Relaxed structures: TaNS

In TaNS, every S atom was replaced by Se or Te. Each began in the structure of TaNS, and the atoms and the lattice relaxed within its symmetry.

TaNS (R-3m), relaxed in rev-vdW-DF2 (Quantum ESPRESSO):
{"group": "R-3m", "cell": {"a": 3.436, "c": 27.303}, "sites": [["N", "6c", 0, 0, 0.1381], ["S", "6c", 0, 0, 0.39], ["Ta", "6c", 0, 0, 0.2174]]}

TaNS (R-3m), relaxed in optPBE-vdW (VASP):
{"group": "R-3m", "cell": {"a": 3.465, "c": 27.84}, "sites": [["N", "6c", 0, 0, 0.1385], ["S", "6c", 0, 0, 0.3917], ["Ta", "6c", 0, 0, 0.2167]]}

TaNSe (R-3m), relaxed in rev-vdW-DF2 (Quantum ESPRESSO):
{"group": "R-3m", "cell": {"a": 3.472, "c": 28.727}, "sites": [["N", "6c", 0, 0, 0.1388], ["Se", "6c", 0, 0, 0.3903], ["Ta", "6c", 0, 0, 0.2143]]}

TaNSe (R-3m), relaxed in optPBE-vdW (VASP):
{"group": "R-3m", "cell": {"a": 3.503, "c": 29.325}, "sites": [["N", "6c", 0, 0, 0.1391], ["Se", "6c", 0, 0, 0.3919], ["Ta", "6c", 0, 0, 0.2136]]}

TaNTe (R-3m), relaxed in rev-vdW-DF2 (Quantum ESPRESSO):
{"group": "R-3m", "cell": {"a": 3.541, "c": 31.007}, "sites": [["N", "6c", 0, 0, 0.139], ["Ta", "6c", 0, 0, 0.2082], ["Te", "6c", 0, 0, 0.3911]]}

TaNTe (R-3m), relaxed in optPBE-vdW (VASP):
{"group": "R-3m", "cell": {"a": 3.57, "c": 31.773}, "sites": [["N", "6c", 0, 0, 0.1396], ["Ta", "6c", 0, 0, 0.2076], ["Te", "6c", 0, 0, 0.3932]]}

TaNSe (R-3m), held on the lattice of TaNS, relaxed in r2SCAN+D3(BJ) (VASP):
{"group": "R-3m", "cell": {"a": 3.435, "c": 27.153}, "sites": [["N", "6c", 0, 0, 0.1376], ["Se", "6c", 0, 0, 0.3853], ["Ta", "6c", 0, 0, 0.2169]]}

TaNSe (R-3m), held on the lattice of TaNS, relaxed in rev-vdW-DF2 (Quantum ESPRESSO):
{"group": "R-3m", "cell": {"a": 3.437, "c": 27.299}, "sites": [["N", "6c", 0, 0, 0.1375], ["Se", "6c", 0, 0, 0.3849], ["Ta", "6c", 0, 0, 0.2168]]}

TaNSe (R-3m), held on the lattice of TaNS, relaxed in optPBE-vdW (VASP):
{"group": "R-3m", "cell": {"a": 3.465, "c": 27.831}, "sites": [["N", "6c", 0, 0, 0.1378], ["Se", "6c", 0, 0, 0.3863], ["Ta", "6c", 0, 0, 0.2162]]}
